Relaxed structures: PdSe6Cl2

In PdSe6Cl2, one Se atom in 24 (site 1 of 3) was replaced by P, As or Sb. All runs used one cell of 36 atoms, in which the atoms and the lattice relaxed.

PdSe6Cl2 (P21/c), relaxed in r2SCAN+rVV10:
{"group": "P2_1/c", "cell": {"a": 4.291, "b": 8.493, "c": 12.96, "beta": 99.43}, "sites": [["Cl", "4e", 0.3785, 0.0302, 0.1479], ["Pd", "2a", 0, 0, 0], ["Se", "4e", 0.024, 0.1346, 0.3581], ["Se", "4e", 0.1808, 0.12, 0.6488], ["Se", "4e", 0.1828, 0.7308, 0.9929]]}

P substituting for Se (site 1 of 3) in PdSe6Cl2 (P21/c), 1 in 24, spin-polarized, relaxed in r2SCAN+rVV10:
36
Lattice="8.5229 -0.011 0.102 4.2681 -8.494 0.0551 -1.9642 0.0082 -12.8432" pbc="T T T"
Se 1.479 -2.286 -12.759
Pd -1.946 0.006 -12.841
Se 5.801 -2.299 -12.67
Se 1.901 -5.399 -11.001
Se 6.09 -5.388 -10.884
Se 2.705 -3.218 -10.912
Cl -0.669 -0.253 -10.931
Cl 3.509 -0.242 -10.864
Se 7.004 -3.258 -10.796
Cl 4.143 -4.497 -8.251
Se 4.977 -7.473 -8.244
Se 9.243 -7.482 -8.21
Cl 8.382 -4.52 -8.213
Se 5.836 -1.152 -8.165
Se 1.575 -1.141 -8.208
Se 6.207 -6.541 -6.408
Se 10.47 -6.544 -6.377
Pd 1.152 -4.246 -6.413
Pd 5.419 -4.247 -6.333
Se 0.34 -1.964 -6.327
Se 4.611 -1.963 -6.271
Se 4.969 -7.361 -4.529
Se 9.233 -7.348 -4.487
Cl 2.462 -3.989 -4.525
Se 1.55 -1.036 -4.478
Cl 6.692 -3.996 -4.408
Se 5.832 -1.014 -4.441
Se 3.812 -5.276 -1.869
Cl 7.253 -8.244 -1.836
Se 8.238 -5.172 -1.789
Se 4.683 -3.118 -1.793
Cl 11.509 -8.28 -1.743
P 9.009 -3.076 -1.615
Se 5.083 -6.21 -0.06
Pd 8.494 -8.489 0.097
Se 9.311 -6.215 0.104

P substituting for Se (site 1 of 3) in PdSe6Cl2 (P21/c), 1 in 24, spin-polarized, relaxed in rVV10:
36
Lattice="8.6596 -0.0219 0.1345 4.3473 -8.683 0.0647 -2.0466 0.0008 -12.6876" pbc="T T T"
Se 1.454 -2.33 -12.583
Se 1.905 -5.517 -10.78
Cl -0.739 -0.321 -10.771
Se 6.139 -5.514 -10.684
Se 2.733 -3.288 -10.703
Cl 3.555 -0.304 -10.685
Se 7.056 -3.334 -10.62
Se 5.036 -7.647 -8.168
Cl 4.186 -4.665 -8.158
Se 1.556 -1.177 -8.158
Se 9.367 -7.665 -8.123
Cl 8.483 -4.689 -8.127
Se 5.888 -1.199 -8.111
Se 6.312 -6.699 -6.289
Se 10.638 -6.7 -6.251
Se 0.269 -2.039 -6.25
Pd 5.487 -4.361 -6.22
Pd 9.798 -4.375 -6.201
Se 4.627 -2.038 -6.174
Se 5.017 -7.545 -4.378
Cl 2.485 -4.038 -4.434
Se 9.352 -7.526 -4.323
Cl 6.788 -4.042 -4.274
Se 1.504 -1.095 -4.344
Se 5.892 -1.049 -4.312
Se 3.88 -5.385 -1.884
Cl 7.372 -8.371 -1.825
Se 8.354 -5.266 -1.782
Se 4.764 -3.175 -1.821
Cl 11.679 -8.39 -1.732
P 9.3 -3.197 -1.553
Pd 4.354 -8.676 0.048
Se 5.195 -6.351 -0.041
Pd 8.663 -8.674 0.117
Se 9.507 -6.36 0.125
Se 7.872 -2.356 0.119

As substituting for Se (site 1 of 3) in PdSe6Cl2 (P21/c), 1 in 24, spin-polarized, relaxed in r2SCAN+rVV10:
36
Lattice="8.5473 -0.0903 0.1062 4.3483 -8.5506 0.0691 -1.9747 0.0431 -12.8224" pbc="T T T"
Pd 2.378 -8.495 -12.737
Se 1.521 -2.312 -12.7
Se 5.815 -2.328 -12.628
Se 1.929 -5.409 -10.961
Se 6.143 -5.436 -10.884
Se 2.749 -3.231 -10.854
Cl -0.677 -0.203 -10.905
Se 7.05 -3.304 -10.79
Cl 3.522 -0.222 -10.84
Se 9.333 -7.582 -8.171
Se 5.06 -7.524 -8.21
Cl 4.202 -4.557 -8.225
Cl 8.459 -4.619 -8.196
Se 5.857 -1.19 -8.156
Se 1.584 -1.132 -8.204
Se 6.287 -6.582 -6.378
Pd 1.188 -4.255 -6.393
Se 10.558 -6.627 -6.345
Pd 5.473 -4.295 -6.309
Se 0.35 -1.978 -6.33
Se 4.638 -2.017 -6.261
Se 5.05 -7.414 -4.501
Se 9.334 -7.447 -4.452
Cl 2.475 -3.986 -4.488
Se 1.561 -1.029 -4.49
Cl 6.74 -4.029 -4.381
Se 5.856 -1.054 -4.437
Se 3.87 -5.324 -1.854
Cl 7.301 -8.411 -1.791
Se 8.22 -5.342 -1.81
Se 4.736 -3.162 -1.762
Cl 11.603 -8.415 -1.716
As 9.149 -3.155 -1.677
Se 5.131 -6.248 -0.034
Se 9.355 -6.305 0.063
Pd 4.233 -0.048 0.053

As substituting for Se (site 1 of 3) in PdSe6Cl2 (P21/c), 1 in 24, spin-polarized, relaxed in rVV10:
36
Lattice="8.6689 -0.0854 0.1373 4.4034 -8.7343 0.0754 -2.0512 0.0284 -12.6857" pbc="T T T"
Pd 2.353 -8.685 -12.608
Se 1.475 -2.361 -12.55
Se 5.828 -2.372 -12.532
Se 1.932 -5.534 -10.761
Cl -0.746 -0.283 -10.756
Se 6.178 -5.559 -10.693
Se 2.758 -3.304 -10.668
Cl 3.539 -0.291 -10.665
Se 7.075 -3.372 -10.619
Se 5.088 -7.689 -8.152
Se 1.565 -1.164 -8.172
Se 9.421 -7.748 -8.098
Cl 8.525 -4.773 -8.114
Cl 4.223 -4.711 -8.148
Se 5.901 -1.224 -8.112
Se 6.362 -6.733 -6.277
Se 0.28 -2.049 -6.271
Se 10.69 -6.77 -6.232
Pd 5.525 -4.399 -6.211
Pd 9.834 -4.448 -6.188
Se 4.649 -2.08 -6.175
Se 5.073 -7.588 -4.365
Cl 2.502 -4.04 -4.412
Se 1.522 -1.079 -4.378
Se 9.423 -7.614 -4.297
Cl 6.821 -4.073 -4.26
Se 5.909 -1.086 -4.315
Se 3.931 -5.431 -1.871
Cl 7.404 -8.523 -1.796
Se 8.342 -5.429 -1.811
Se 4.803 -3.216 -1.793
Cl 11.746 -8.503 -1.706
As 9.383 -3.241 -1.649
Se 5.237 -6.386 -0.019
Se 9.524 -6.446 0.092
Pd 4.304 -0.042 0.068

Sb substituting for Se (site 1 of 3) in PdSe6Cl2 (P21/c), 1 in 24, spin-polarized, relaxed in r2SCAN+rVV10:
36
Lattice="8.5549 -0.2464 0.0661 4.4367 -8.6459 0.0969 -1.938 0.1527 -12.8836" pbc="T T T"
Pd 2.248 -0.02 -12.82
Pd 11.027 -8.724 -12.653
Se 1.583 -2.343 -12.728
Se 5.823 -2.365 -12.614
Se 6.23 -5.503 -10.967
Se 1.985 -5.408 -10.998
Se 7.132 -3.371 -10.852
Se 2.807 -3.229 -10.865
Cl 3.52 -0.173 -10.892
Cl -0.645 -0.083 -10.935
Cl 8.583 -4.769 -8.274
Cl 4.308 -4.618 -8.28
Se 1.62 -1.09 -8.282
Se 9.469 -7.729 -8.207
Se 5.188 -7.576 -8.232
Se 5.91 -1.238 -8.227
Se 10.696 -6.748 -6.395
Se 6.425 -6.612 -6.419
Pd 5.569 -4.34 -6.358
Pd 1.279 -4.228 -6.419
Se 0.407 -1.953 -6.398
Se 4.696 -2.072 -6.329
Se 1.645 -0.964 -4.592
Se 9.494 -7.574 -4.487
Se 5.211 -7.454 -4.529
Cl 2.526 -3.953 -4.482
Se 5.902 -1.097 -4.504
Cl 6.812 -4.066 -4.409
Se 8.165 -5.634 -1.866
Sb 9.182 -3.25 -1.851
Se 3.933 -5.44 -1.844
Cl 2.868 -0.073 -1.832
Cl 11.672 -8.7 -1.688
Se 4.793 -3.271 -1.728
Se 9.351 -6.505 0.006
Se 5.174 -6.339 0.003

Sb substituting for Se (site 1 of 3) in PdSe6Cl2 (P21/c), 1 in 24, spin-polarized, relaxed in rVV10:
36
Lattice="8.5929 -0.4716 0.0497 4.6761 -8.9082 0.1197 -1.9231 0.2528 -12.8776" pbc="T T T"
Se 1.623 -2.436 -12.753
Pd 2.266 -0.048 -12.828
Pd 11.323 -9.107 -12.64
Se 5.907 -2.548 -12.6
Se 6.426 -5.729 -10.902
Se 2.156 -5.551 -10.94
Cl 3.566 -0.237 -10.873
Cl -0.606 0.002 -10.9
Se 7.293 -3.52 -10.785
Se 2.896 -3.292 -10.804
Cl 8.791 -5.143 -8.35
Cl 4.516 -4.857 -8.34
Se 5.96 -1.382 -8.291
Se 1.642 -1.115 -8.346
Se 9.738 -8.093 -8.216
Se 5.445 -7.814 -8.225
Se 10.991 -7.054 -6.372
Se 6.706 -6.808 -6.369
Pd 1.4 -4.308 -6.413
Se 0.394 -2.031 -6.428
Pd 5.727 -4.526 -6.336
Se 4.717 -2.257 -6.349
Se 1.658 -0.991 -4.587
Se 5.935 -1.226 -4.488
Se 9.765 -7.915 -4.412
Se 5.454 -7.697 -4.448
Cl 2.599 -3.976 -4.406
Cl 6.926 -4.193 -4.304
Se 8.366 -5.967 -1.907
Se 4.087 -5.68 -1.903
Sb 9.296 -3.491 -1.896
Cl 2.857 -0.162 -1.875
Se 4.908 -3.436 -1.787
Cl 11.918 -9.168 -1.7
Se 9.589 -6.834 0.025
Se 5.391 -6.536 0.001
